Tetragonal Mg2ScZn from first principles

The starting structure is a calculated one from the Alexandria database (agm005761020).

Structure relaxed by r2SCAN in our DFT code. Also run on that structure: the hybrid HSE06 (our DFT code). Relaxed separately: PBEsol (our DFT code) and the machine-learned potential MACE-MPA-0.

Computing times, on virtual CPUs of a shared AMD EPYC server
Method | k-points | One run
r2SCAN (our DFT code) | 8×8×8 | 57 s on 1 CPU
r2SCAN (VASP) | 8×8×8 | not given
PBEsol (our DFT code) | 8×8×8 | 43 s on 1 CPU
r2SCAN+D3(BJ) (our DFT code) | 8×8×8 | 30 s on 1 CPU
HSE06 (our DFT code) | 8×8×8 | 76 s on 12 CPUs
MACE-MPA-0 | n/a | under 1 s on 1 CPU
One run is the wall time to compute the 8-atom cell from scratch, at fixed geometry with those k-points, plus any analysis of its bands, orbitals and charges, which differs between methods.

HSE06 tends to make a metal's bands too wide and its moments too large, so a GGA is often nearer to measurement. The density of states is a broadened average over interpolated bands, and can be 20% or more from the value at the Fermi level itself.

{"space_group": "I4/mmm (No. 139)", "abc_angstrom": [4.553, 4.553, 15.593], "angles": [90, 90, 90], "sites": [["Mg", "4c", 0, 0.5, 0], ["Mg", "4e", 0, 0, 0.3582], ["Sc", "4e", 0, 0, 0.147], ["Zn", "4d", 0, 0.5, 0.25]]}

Property | r2SCAN | HSE06 | PBEsol | MACE-MPA-0
Formation energy (eV/atom) | −0.200 | n/a | −0.184 | −0.168
Volume per atom (Å³) | 20.20 | n/a | 19.82 | 20.56
Bulk modulus (GPa) | n/a | n/a | 55 | 48
Density of states at E_F (states/eV per atom) | 0.42 | 0.33 | 0.45 | n/a
Shear modulus (GPa) | n/a | n/a | 35 | 29
Debye temperature from elasticity (K) | n/a | n/a | 397 | 362
Highest phonon at Γ (cm⁻¹) | n/a | n/a | 259 | 228

It has no band gap in r2SCAN. It has none in HSE06 either.

At 0 K, PBEsol finds no imaginary vibration at the zone centre.